Relaxed structures: Sc2InAlN4

In Sc2InAlN4, every Al atom was replaced by Ga or Y. Each began in the structure of Sc2InAlN4, and the atoms and the lattice relaxed within its symmetry.

Sc2InAlN4 (Cmmm), relaxed in r2SCAN (VASP):
{"group": "Cmmm", "cell": {"a": 6.297, "b": 8.932, "c": 3.129}, "sites": [["Al", "2c", 0, 0.5, 0.5], ["In", "2d", 0, 0, 0.5], ["N", "4g", 0.2253, 0.5, 0], ["N", "4j", 0, 0.2592, 0.5], ["Sc", "4e", 0.25, 0.25, 0]]}

Sc2InAlN4 (Cmmm), relaxed in AM05 (VASP):
{"group": "Cmmm", "cell": {"a": 6.263, "b": 8.899, "c": 3.114}, "sites": [["Al", "2c", 0, 0.5, 0.5], ["In", "2d", 0, 0, 0.5], ["N", "4g", 0.2252, 0.5, 0], ["N", "4j", 0, 0.2592, 0.5], ["Sc", "4e", 0.25, 0.25, 0]]}

Sc2InGaN4 (Cmmm), relaxed in r2SCAN (VASP):
{"group": "Cmmm", "cell": {"a": 6.336, "b": 9.087, "c": 3.15}, "sites": [["Ga", "2c", 0, 0.5, 0.5], ["In", "2d", 0, 0, 0.5], ["N", "4g", 0.2274, 0.5, 0], ["N", "4j", 0, 0.2496, 0.5], ["Sc", "4e", 0.25, 0.25, 0]]}

Sc2InGaN4 (Cmmm), relaxed in PBEsol (Quantum ESPRESSO):
{"group": "Cmmm", "cell": {"a": 6.294, "b": 9.04, "c": 3.129}, "sites": [["Ga", "2c", 0, 0.5, 0.5], ["In", "2d", 0, 0, 0.5], ["N", "4g", 0.2273, 0.5, 0], ["N", "4j", 0, 0.2495, 0.5], ["Sc", "4e", 0.25, 0.25, 0]]}

Sc2InGaN4 (Cmmm), relaxed in AM05 (VASP):
{"group": "Cmmm", "cell": {"a": 6.301, "b": 9.057, "c": 3.131}, "sites": [["Ga", "2c", 0, 0.5, 0.5], ["In", "2d", 0, 0, 0.5], ["N", "4g", 0.2264, 0.5, 0], ["N", "4j", 0, 0.2493, 0.5], ["Sc", "4e", 0.25, 0.25, 0]]}

Sc2InYN4 (Cmmm), relaxed in r2SCAN (VASP):
{"group": "Cmmm", "cell": {"a": 6.519, "b": 9.379, "c": 3.3}, "sites": [["In", "2d", 0, 0, 0.5], ["N", "4g", 0.2466, 0, 0], ["N", "4j", 0, 0.2515, 0.5], ["Sc", "4e", 0.25, 0.25, 0], ["Y", "2c", 0, 0.5, 0.5]]}

Sc2InYN4 (Cmmm), relaxed in PBEsol (Quantum ESPRESSO):
{"group": "Cmmm", "cell": {"a": 6.458, "b": 9.323, "c": 3.277}, "sites": [["In", "2d", 0, 0, 0.5], ["N", "4g", 0.2469, 0, 0], ["N", "4j", 0, 0.2522, 0.5], ["Sc", "4e", 0.25, 0.25, 0], ["Y", "2c", 0, 0.5, 0.5]]}

Sc2InYN4 (Cmmm), relaxed in AM05 (VASP):
{"group": "Cmmm", "cell": {"a": 6.464, "b": 9.33, "c": 3.279}, "sites": [["In", "2d", 0, 0, 0.5], ["N", "4g", 0.2473, 0, 0], ["N", "4j", 0, 0.2523, 0.5], ["Sc", "4e", 0.25, 0.25, 0], ["Y", "2c", 0, 0.5, 0.5]]}
